Computed properties of La2TiZnSb2O2 (P-4m2)

The starting structure is a calculated one from the Open Quantum Materials Database.

Our DFT code relaxed the cell in r2SCAN, with our DFT code's soft PAW datasets, plane waves to 500 eV, Gaussian smearing of 0.1 eV. A copy was also relaxed with the hybrid HSE06 (our DFT code), PBEsol (our DFT code) and the machine-learned potential SevenNet-l3i5.

Computing times, on virtual CPUs of a shared AMD EPYC server
Method | k-points | One run
r2SCAN (our DFT code) | 10×10×4 | 76 s on 1 CPU
r2SCAN (VASP) | 10×10×4 | not given
PBEsol (our DFT code) | 10×10×4 | 50 s on 1 CPU
r2SCAN (our DFT code, second run) | 10×10×4 | 61 s on 1 CPU
HSE06 (our DFT code) | 8×8×3 | 73 s on 4 CPUs
SevenNet-l3i5 | n/a | under 1 s on 1 CPU
PBEsol+DMFT (w2dynamics) | 8×8×4 | not given
One run is the wall time to compute the 8-atom cell from scratch, at fixed geometry with those k-points, plus any analysis of its bands, orbitals and charges, which differs between methods. DMFT's k-points and times are for primitive cells, which can have fewer atoms, and one run covers its bands and all the iterations of its loop.

HSE06 tends to make a metal's bands too wide and its moments too large, so a GGA is often nearer to measurement. The density of states is a broadened average over interpolated bands, and can be 20% or more from the value at the Fermi level itself.

The crystal is tetragonal (P-4m2). Its primitive cell in POSCAR format:
La2TiZnSb2O2
1.0
4.1916 0 0
0 4.1916 0
0 0 9.8184
O Ti Zn Sb La
2 1 1 2 2
Direct
0.5 0.5 0.5
0 0 0.5
0 0 0
0.5 0.5 0
0 0.5 0.8206
0.5 0 0.1794
0 0.5 0.3812
0.5 0 0.6188

Property | r2SCAN | HSE06 | PBEsol | SevenNet-l3i5
Formation energy (eV/atom) | −1.966 | −1.880 | −1.809 | −1.745
Volume per atom (Å³) | 21.56 | 21.41 | 20.75 | 21.91
Bulk modulus (GPa) | n/a | 73 | 75 | 62
Density of states at E_F (states/eV per atom) | 0.57 | 0.42 | 0.61 | n/a
Shear modulus (GPa) | n/a | 37 | 38 | 19
Debye temperature from elasticity (K) | n/a | 288 | 287 | 209
Highest phonon at Γ (cm⁻¹) | n/a | 403 | 401 | 375

It has no band gap in r2SCAN. It has none in HSE06 either. Dynamical mean-field theory (PBEsol+DMFT in w2dynamics; U = 4.6 eV and J = 0.57 eV on Ti d; a static U of 8 eV on O p and 2 eV on Sb p; no 4f states) describes the paramagnet at 600 K. Such results depend on U and J, and some true Mott insulators stay metals. The paramagnet is a Fermi liquid. It has a mass enhancement of 1.4 and no large unscreened d moment.

At 0 K, PBEsol finds no imaginary vibration at the zone centre, though SevenNet-l3i5 finds it unstable, with imaginary vibration in a supercell of 32 atoms (down to 29i cm⁻¹).